Relaxed structures: Ni3Fe

In Ni3Fe, a fraction x of the Ni atoms was replaced by Pd. Every composition used one cell of 8 atoms with 6 of these sites, and the atoms and the lattice relaxed.

Ni3Fe (Pm-3m), spin-polarized, relaxed in PBEsol:
{"group": "Pm-3m", "cell": {"a": 3.488}, "sites": [["Fe", "1a", 0, 0, 0], ["Ni", "3c", 0, 0.5, 0.5]]}

Pd3Fe (Pm-3m), spin-polarized, relaxed in PBEsol:
{"group": "Pm-3m", "cell": {"a": 3.827}, "sites": [["Fe", "1a", 0, 0, 0], ["Pd", "3c", 0, 0.5, 0.5]]}
